Relaxed structures: WCrS2Se2

Shear strain was applied to WCrS2Se2 between [11-20] and [0001]. The strain is the decrease of the right angle between them, in hundredths of a radian. Only the atoms relaxed in the strained cells.

WCrS2Se2 (P3m1), +1.12% shear strain between [11-20] and [0001], relaxed in rev-vdW-DF2 (VASP):
6
Lattice="1.5902 0.0089 2.7543 1.5902 0.0089 -2.7543 0.0705 12.564 0" pbc="T T T"
W 0.02 3.006 0.002
Se 0.058 7.965 -0.002
S 3.224 10.988 -0.002
S 1.618 1.451 0.92
Se 1.601 4.758 0.92
Cr 1.641 9.569 0.916

WCrS2Se2 (P3m1), +2.25% shear strain between [11-20] and [0001], relaxed in rev-vdW-DF2 (VASP):
6
Lattice="1.5902 0.0179 2.7543 1.5902 0.0179 -2.7543 0.1415 12.564 0" pbc="T T T"
W 0.042 3.006 0.008
Se 0.115 7.965 -0.008
S 3.266 11.005 -0.008
S 1.648 1.46 0.926
Se 1.614 4.767 0.926
Cr 1.69 9.578 0.91

WCrS2Se2 (P3m1), +3.38% shear strain between [11-20] and [0001], relaxed in rev-vdW-DF2 (VASP):
6
Lattice="1.5902 0.0268 2.7543 1.5902 0.0268 -2.7543 0.2126 12.564 0" pbc="T T T"
W 0.066 3.007 0.017
Se 0.17 7.965 -0.017
S 3.306 11.022 -0.018
S 1.681 1.471 0.936
Se 1.629 4.776 0.935
Cr 1.737 9.586 0.901
